Relaxed structures: LaCu2AlO4

Hydrostatic pressure was applied to LaCu2AlO4. The atoms and the lattice relaxed at each pressure.

LaCu2AlO4 (C2/m), at 2.5 GPa, relaxed in PBEsol (VASP):
{"group": "C2/m", "cell": {"a": 11.296, "b": 3.24, "c": 5.907, "beta": 97.95}, "sites": [["Al", "2b", 0, 0.5, 0], ["Cu", "4i", 0.2481, 0, 0.1865], ["La", "2c", 0, 0, 0.5], ["O", "4i", 0.0867, 0, 0.1524], ["O", "4i", 0.0899, 0.5, 0.7595]]}

LaCu2AlO4 (C2/m), at 5 GPa, relaxed in PBEsol (VASP):
{"group": "C2/m", "cell": {"a": 11.266, "b": 3.198, "c": 5.881, "beta": 97.72}, "sites": [["Al", "2b", 0, 0.5, 0], ["Cu", "4i", 0.2476, 0, 0.1875], ["La", "2c", 0, 0, 0.5], ["O", "4i", 0.0863, 0, 0.152], ["O", "4i", 0.091, 0.5, 0.76]]}

LaCu2AlO4 (C2/m), at 10 GPa, relaxed in PBEsol (VASP):
{"group": "C2/m", "cell": {"a": 11.206, "b": 3.124, "c": 5.831, "beta": 96.88}, "sites": [["Al", "2b", 0, 0.5, 0], ["Cu", "4i", 0.2466, 0, 0.1896], ["La", "2c", 0, 0, 0.5], ["O", "4i", 0.0856, 0, 0.1503], ["O", "4i", 0.0929, 0.5, 0.7596]]}
